Relaxed structures: Na3POS3

One point defect at a time was put into Na3POS3: O interstitial; P interstitial; H interstitial. The perfect cell has 32 atoms. Its lattice was held, and the atoms relaxed.

A neutral O interstitial in Na3POS3 (Cmc21), 32-atom cell, relaxed in HSE06:
33
Lattice="-9.5559 0 0 4.7779 -5.8115 5.9318 4.7779 5.8115 5.9318" pbc="T T T"
P -4.778 2.222 2.414
Na -0.002 1.584 2.93
S 0 -1.457 3.077
Na -6.721 -1.34 3.337
Na -2.834 -1.343 3.337
S -6.467 1.631 3.35
S -3.09 1.63 3.351
O -4.778 -2.278 4.069
O -0.001 3.583 4.065
P -4.778 -2.43 5.588
P -0.001 3.332 5.571
Na 0.004 -1.821 5.837
S -0.001 1.282 5.866
Na -1.987 -4.673 6.138
Na 1.986 -4.678 6.138
S 4.777 -4.444 6.073
Na 4.785 4.197 6.128
Na -2.857 1.29 6.227
Na 2.856 1.294 6.226
S -3.072 -1.598 6.343
S 3.073 -1.595 6.343
S -1.689 4.095 6.423
S 1.689 4.092 6.422
O 0.001 -3.944 6.872
O 4.778 2.171 7.035
O 0.001 -1.976 8.221
Na -0.002 1.74 8.636
P 4.778 2.322 8.554
Na 2.805 -1.341 9.234
Na 6.75 -1.343 9.235
S 3.066 1.516 9.298
S 6.489 1.515 9.299
S -0.001 -0.838 9.522

A neutral O interstitial in Na3POS3 (Cmc21), 32-atom cell, relaxed in PBEsol:
33
Lattice="-9.489 0 0 4.7445 -5.7708 5.8906 4.7445 5.7708 5.8906" pbc="T T T"
P -4.744 2.254 2.43
Na 0.001 1.629 2.809
S 0 -1.416 3.014
Na -6.702 -1.289 3.334
Na -2.788 -1.287 3.335
S -6.442 1.663 3.378
S -3.046 1.663 3.377
O -4.744 -2.208 4.003
O 0.001 3.595 4.011
P -4.744 -2.446 5.52
P 0 3.289 5.517
S 0.001 1.217 5.732
Na -0.002 -1.819 5.77
S -4.744 -4.504 5.886
Na -1.975 -4.668 6.131
Na 1.976 -4.665 6.131
Na 4.74 4.097 6.052
Na -2.814 1.225 6.218
Na 2.815 1.222 6.218
S -3.034 -1.662 6.333
S 3.033 -1.663 6.332
S -1.694 4.019 6.408
S 1.693 4.019 6.409
O 0 -3.901 6.841
O 4.744 2.094 6.98
O 0 -1.895 8.169
Na 0.002 1.811 8.482
P 4.744 2.296 8.506
Na 2.748 -1.312 9.203
Na 6.742 -1.312 9.203
S 3.017 1.519 9.268
S 6.472 1.519 9.267
S 0 -0.706 9.497

A neutral O interstitial in Na3POS3 (Cmc21), 32-atom cell, relaxed in r2SCAN:
33
Lattice="-9.5111 0 0 4.7556 -5.7832 5.8904 4.7556 5.7832 5.8904" pbc="T T T"
P -4.756 2.21 2.395
Na -0.002 1.565 2.891
S 0 -1.426 3.041
Na -6.705 -1.322 3.326
Na -2.806 -1.324 3.325
S -6.449 1.621 3.334
S -3.063 1.62 3.335
O -4.756 -2.238 4.026
O -0.001 3.567 4.018
P -4.756 -2.42 5.544
P 0 3.306 5.525
Na 0.003 -1.796 5.795
S -0.001 1.245 5.803
S 4.755 -4.453 5.984
Na -1.989 -4.651 6.112
Na 1.988 -4.654 6.112
Na 4.76 4.181 6.091
Na -2.831 1.273 6.198
Na 2.83 1.275 6.197
S -3.044 -1.605 6.317
S 3.045 -1.603 6.317
S -1.692 4.065 6.385
S 1.692 4.064 6.385
O 0 -3.93 6.809
O 4.756 2.148 6.972
O 0.001 -1.956 8.148
P 4.756 2.311 8.493
Na -0.002 1.762 8.555
Na 2.771 -1.339 9.188
Na 6.739 -1.34 9.188
S 3.038 1.511 9.242
S 6.473 1.512 9.243
S 0 -0.797 9.464

A neutral P interstitial in Na3POS3 (Cmc21), 32-atom cell, spin-polarized, relaxed in HSE06:
33
Lattice="-9.5559 0 0 4.7779 -5.8115 5.9318 4.7779 5.8115 5.9318" pbc="T T T"
Na -0.085 2.105 2.403
P -4.366 2.42 2.549
S -0.048 -1.507 3.038
Na -6.832 -1.647 3.161
Na -2.848 -1.272 3.203
S -2.572 1.682 3.156
S 2.222 1.155 3.251
P -5.409 1.042 3.813
O -4.768 -2.24 3.934
O 0.048 3.579 4.071
P -4.759 -2.447 5.441
P -0.001 3.414 5.585
S -4.752 -4.494 5.757
Na 0.065 -1.512 5.829
Na -4.719 4.22 6.003
Na 1.963 -4.554 6.061
Na -2.933 1.255 6.13
S -0.112 1.431 6.143
Na -1.865 -4.43 6.24
S -3.067 -1.664 6.286
S 3.128 -1.662 6.308
Na 2.693 1.312 6.346
S 1.733 4.2 6.342
S -1.681 4.33 6.301
O 0.135 -3.525 6.985
O 4.717 2.168 6.985
P 4.724 2.31 8.506
Na 0.092 1.53 8.852
S 0.099 -1.445 9.048
Na 6.784 -1.39 9.225
S 6.443 1.454 9.225
Na 2.92 -1.25 9.284
S 3.035 1.484 9.298

A neutral P interstitial in Na3POS3 (Cmc21), 32-atom cell, spin-polarized, relaxed in PBEsol:
33
Lattice="-9.489 0 0 4.7445 -5.7708 5.8906 4.7445 5.7708 5.8906" pbc="T T T"
Na -0.053 2.083 2.36
P -4.327 2.403 2.528
S -0.038 -1.438 2.971
S -2.522 1.671 3.149
Na -6.792 -1.618 3.152
Na -2.813 -1.247 3.194
S 2.202 1.155 3.353
P -5.319 1.005 3.811
O -4.733 -2.206 3.889
O 0.046 3.574 4.016
P -4.722 -2.434 5.404
P -0.01 3.382 5.538
S -4.707 -4.497 5.686
Na 0.061 -1.514 5.758
Na -4.698 4.172 5.918
Na 1.966 -4.547 6.033
Na -2.923 1.232 6.082
S -0.135 1.383 6.064
Na -1.862 -4.421 6.233
S -3.022 -1.666 6.267
S 3.09 -1.658 6.283
Na 2.646 1.284 6.317
S 1.734 4.151 6.314
S -1.702 4.289 6.265
O 0.135 -3.514 6.913
O 4.666 2.135 6.917
P 4.682 2.316 8.446
Na 0.055 1.532 8.758
S 0.102 -1.4 8.954
Na 6.761 -1.373 9.176
Na 2.893 -1.207 9.215
S 6.41 1.461 9.175
S 2.983 1.525 9.272

A neutral P interstitial in Na3POS3 (Cmc21), 32-atom cell, spin-polarized, relaxed in r2SCAN:
33
Lattice="-9.5111 0 0 4.7556 -5.7832 5.8904 4.7556 5.7832 5.8904" pbc="T T T"
Na -0.059 2.111 2.368
P -4.329 2.394 2.524
S -0.042 -1.47 3.01
S -2.525 1.666 3.126
Na -6.808 -1.621 3.165
Na -2.824 -1.268 3.199
S 2.213 1.184 3.284
P -5.358 1.016 3.795
O -4.745 -2.236 3.888
O 0.043 3.581 4.029
P -4.737 -2.444 5.397
P -0.008 3.395 5.544
S -4.722 -4.499 5.706
Na 0.042 -1.499 5.809
Na 1.969 -4.542 6.022
Na 4.8 4.216 5.957
Na -2.923 1.26 6.079
S -0.122 1.401 6.076
Na -1.862 -4.42 6.211
S -3.045 -1.657 6.251
S 3.099 -1.657 6.262
Na 2.669 1.303 6.305
S 1.732 4.174 6.309
S -1.697 4.302 6.268
O 0.138 -3.53 6.918
O 4.686 2.162 6.92
P 4.699 2.312 8.443
Na 0.06 1.505 8.781
S 0.103 -1.43 8.962
Na 6.769 -1.388 9.174
Na 2.896 -1.236 9.214
S 6.424 1.448 9.157
S 3.005 1.495 9.245

A neutral H interstitial in Na3POS3 (Cmc21), 32-atom cell, spin-polarized, relaxed in HSE06:
33
Lattice="-9.5559 0 0 4.7779 -5.8115 5.9318 4.7779 5.8115 5.9318" pbc="T T T"
P -4.767 2.411 2.547
Na 0.09 1.524 2.914
S 0.031 -1.41 3.063
Na -6.569 -1.318 3.09
Na -2.799 -1.362 3.162
S -6.457 1.515 3.252
S -3.059 1.553 3.278
O -0.009 3.565 3.946
O -4.695 -2.316 3.982
H 2.221 -2.14 5.365
P -4.605 -2.443 5.511
P -0.024 3.468 5.472
Na -4.667 4.314 5.939
S -4.692 -4.472 6.011
Na -0.104 -1.413 5.953
S -0.037 1.48 5.997
Na -1.851 -4.409 6.115
Na -2.854 1.355 6.117
Na 2.81 1.569 6.086
Na 1.926 -4.541 6.22
S -2.892 -1.548 6.218
S 2.69 -1.223 6.232
S 1.693 4.285 6.228
S -1.702 4.359 6.204
O 0.042 -3.473 6.955
O 4.824 2.286 6.959
P 4.814 2.401 8.483
Na 0.063 1.485 8.834
S -0.042 -1.427 9.086
Na 2.787 -1.404 9.103
Na 6.699 -1.318 9.102
S 3.121 1.519 9.197
S 6.524 1.589 9.262

A neutral H interstitial in Na3POS3 (Cmc21), 32-atom cell, spin-polarized, relaxed in PBEsol:
33
Lattice="-9.489 0 0 4.7445 -5.7708 5.8906 4.7445 5.7708 5.8906" pbc="T T T"
P -4.732 2.407 2.53
Na 0.093 1.529 2.86
S 0.023 -1.357 3.019
Na -6.542 -1.276 3.065
Na -2.773 -1.327 3.166
S -6.432 1.53 3.26
S -3.012 1.56 3.273
O -4.674 -2.268 3.938
O 0.003 3.56 3.899
H 2.212 -2.216 5.258
P -0.013 3.434 5.433
P -4.604 -2.414 5.478
S -4.674 -4.477 5.932
Na -0.125 -1.424 5.878
S -0.011 1.426 5.923
Na -4.669 4.263 5.876
Na -1.87 -4.392 6.094
Na -2.796 1.35 6.091
Na 2.795 1.521 6.074
Na 1.936 -4.527 6.218
S -2.876 -1.518 6.207
S 2.654 -1.28 6.154
S 1.71 4.241 6.211
S -1.71 4.305 6.172
O 0.036 -3.469 6.888
O 4.805 2.243 6.909
P 4.784 2.396 8.44
Na 0.058 1.496 8.755
S -0.03 -1.372 8.996
Na 2.763 -1.378 9.052
Na 6.675 -1.276 9.061
S 3.08 1.516 9.157
S 6.507 1.623 9.257

A neutral H interstitial in Na3POS3 (Cmc21), 32-atom cell, spin-polarized, relaxed in r2SCAN:
33
Lattice="-9.5111 0 0 4.7556 -5.7832 5.8904 4.7556 5.7832 5.8904" pbc="T T T"
P -4.741 2.406 2.522
Na 0.075 1.503 2.899
S 0.032 -1.385 3.032
Na -6.557 -1.305 3.086
Na -2.78 -1.349 3.151
S -6.439 1.519 3.232
S -3.029 1.548 3.26
O -4.679 -2.29 3.943
O -0.006 3.555 3.902
H 2.201 -2.159 5.32
P -0.021 3.45 5.43
P -4.581 -2.43 5.474
Na -0.107 -1.395 5.913
S -0.025 1.452 5.941
Na -4.67 4.296 5.898
S -4.668 -4.473 5.952
Na -1.853 -4.393 6.086
Na -2.82 1.359 6.09
Na 2.792 1.551 6.057
Na 1.942 -4.509 6.187
S -2.864 -1.528 6.18
S 2.665 -1.233 6.182
S -1.708 4.328 6.167
S 1.7 4.269 6.191
O 0.047 -3.46 6.886
O 4.8 2.265 6.896
P 4.79 2.389 8.422
Na 0.053 1.471 8.782
S -0.034 -1.394 9.006
Na 2.772 -1.389 9.046
Na 6.682 -1.317 9.047
S 3.09 1.511 9.137
S 6.506 1.58 9.205
